MgCuAgSiSe4 (I-4)

This crystal was built from MgCu2SiSe4 (I-42m) by replacing 50% of the Cu by Ag in an ordered pattern.

Method
Our DFT code relaxed the cell in HSE06, with our DFT code's soft PAW datasets, plane waves to 420 eV, Gaussian smearing of 0.02 eV. A copy was also relaxed with r2SCAN (our DFT code), r2SCAN+SOC (our DFT code) and the machine-learned potential PET-OMat-S.

Computing times, on virtual CPUs of a shared Intel Xeon server
Method | k-points | One run
HSE06 (our DFT code) | 6×6×6 | 2.6 min on 6 CPUs
r2SCAN (our DFT code) | 6×6×6 | 3.1 min on 1 CPU
r2SCAN+SOC (our DFT code) | 6×6×6 | 2.9 min on 4 CPUs
HISS (our DFT code) | 3×3×3 | 2.3 min on 1 CPU
PET-OMat-S | n/a | 1.1 s on 1 CPU
One run is the wall time to compute the 8-atom cell from scratch, at fixed geometry with those k-points, plus any analysis of its bands, orbitals and charges, which differs between methods. Semilocal runs correct the energies, forces and stresses of HISS (our DFT code) for a coarse k-mesh, and a single run's time leaves them out.

Properties
Property | HSE06 | r2SCAN | r2SCAN+SOC | PET-OMat-S
Band gap (eV) | 1.85 | 1.14 | 1.10 | n/a
Formation energy (eV/atom) | −0.652 | −0.617 | −0.615 | −0.514
Volume per atom (Å³) | 23.73 | 23.47 | 23.46 | 24.05
Bulk modulus (GPa) | n/a | n/a | n/a | 55
Harmonic-mean electron mass (m_e) | n/a | 0.160 | 0.159 | n/a
Harmonic-mean hole mass (m_e) | n/a | 0.43 | 0.40 | n/a
Shear modulus (GPa) | n/a | n/a | n/a | 19

In HSE06 the gap is direct. The hybrid HISS in our DFT code disagrees on the band gap, giving 2.40 eV. Local-orbital LDA in the program CP2K disagrees on the band gap, giving 0.59 eV.

Stability
At 0 K, HSE06 finds no imaginary vibration at the zone centre. Its HSE06 energy of mixing from MgCu2SiSe4 and MgAg2SiSe4 in the I-42m structure is +5 meV/atom.

Structure
The crystal is tetragonal, I-4 (No. 82), with a = 5.772 Å, c = 11.395 Å. Its sites are Mg 2a (0, 0, 0); Si 2b (0, 0, 1/2); Ag 2d (1/2, 0, 1/4); Cu 2c (0, 1/2, 1/4); Se 8g (0.260, 0.289, 0.1189). Mg has 4 Se at 2.62 Å; Si has 4 Se at 2.29 Å; Cu has 4 Se at 2.44 Å.